Magnetic moments of Y3Ni7B2 (P63/mmc)

The starting structure is Materials Project mp-1192116.

Method
VASP relaxed the atoms and the lattice in PBE, with PBE PAW potentials (B, Ni_pv, Y_sv), a 520 eV cutoff, Gaussian smearing of 0.1 eV and 6×6×2 k-points along the computed cell's own vectors. The spins are collinear and spin–orbit coupling is left out, so no moment has an orbital part. An atom's moment is the part within a sphere round it, so the atoms' moments needn't add up to the cell's.

Computing times, on virtual CPUs of a shared server
Method | k-points | Work | Runs | Total CPU time
PBE (VASP) | 6×6×2 | 1 cell of 24 atoms, relaxed | 4 | 4.9 h
A total includes any relaxation, mostly from another method's geometry, and further runs for band edges, spin states, other properties or references, whose cells and meshes can differ.

The PBE formation energy is against the pure elements, each relaxed by the same method, and has no fitted corrections. In a test on known compounds, such values lay typically 0.05 eV per atom from measured enthalpies, and over 0.18 in one case of ten. It doesn't show whether the crystal is stable against other compounds.

Results
Property | Method and value
Net spin moment of the 24-atom cell | PBE gives 0.00 μB
Formation energy | PBE gives −0.500 eV/atom
Volume | PBE gives 13.31 Å³ per atom

In PBE the state given has no atom with a moment of 0.1 μB or more, and no gap or one of under 0.1 eV. Its spins started with sizes of 1.5 μB on Ni. The crystal was first relaxed from a start with parallel spins, and two other patterns of signs were then tried at that geometry. Both ended with much the same moments as the first. An order that wasn't tried may lie lower. The relaxation kept the symmetry of the atoms and their starting spins. Any distortions of under 0.02 Å were then averaged out.

Structure
The crystal is hexagonal, P63/mmc (No. 194), with a = 5.081 Å, c = 14.288 Å. These and the sites are of the conventional cell, and the computed one has 24 atoms.

Element | Site | Position | Spin moment in PBE (μB)
B | 2c | 1/3, 2/3, 1/4 | 0.00
B | 2b | 0, 0, 1/4 | 0.00
Ni | 12k | 0.1655, 0.3310, 0.1494 | 0.00
Ni | 2a | 0, 0, 0 | 0.00
Y | 4f | 2/3, 1/3, 0.0319 | 0.00
Y | 2d | 2/3, 1/3, 1/4 | 0.00